Computed properties of BaCdSi2 (Amm2)

This crystal was derived from CaCdSn2 (Amm2; itself made from CaSn by substitution) by replacing Ca by Ba, then replacing Sn by Si.

We optimised the atoms and lattice with plane-wave PBEsol in VASP, keeping the symmetry. For comparison we relaxed it with the machine-learned potential SevenNet-0.

Computing times, on virtual CPUs of a shared server
Method | k-points | One run
PBEsol (VASP) | 8×8×8 | 95 s on 1 CPU
SevenNet-0 | n/a | under 1 s on 1 CPU
One run is the wall time to compute the 4-atom cell from scratch, at fixed geometry with those k-points, plus any analysis of its bands, orbitals and charges, which differs between methods.

The density of states is a broadened average over interpolated bands, and can be 20% or more from the value at the Fermi level itself. The Fermi velocity is from interpolated bands, which at times puts it 10 to 20% too low.

Formation energy (eV/atom): PBEsol gives −0.115, SevenNet-0 gives −0.196
Volume per atom (Å³): PBEsol gives 25.49, SevenNet-0 gives 26.22
Density of states at E_F (states/eV per atom): PBEsol gives 0.44
Highest phonon at Γ (cm⁻¹): SevenNet-0 gives 329
Mean Fermi velocity (10⁵ m/s): PBEsol gives 5.3

It has no band gap in PBEsol.

At 0 K, local-orbital PBEsol in the program CP2K finds no imaginary vibration at the zone centre, though SevenNet-0 finds it unstable against strain.

The crystal is orthorhombic (Amm2). Its primitive cell in POSCAR format:
BaCdSi2
1.0
3.8189 0 0
0 2.0965 6.3688
0 -2.0965 6.3688
Ba Cd Si
1 1 2
Direct
0 0.166 0.166
0.5 0.8765 0.8765
0.5 0.5363 0.5363
0 0.4213 0.4213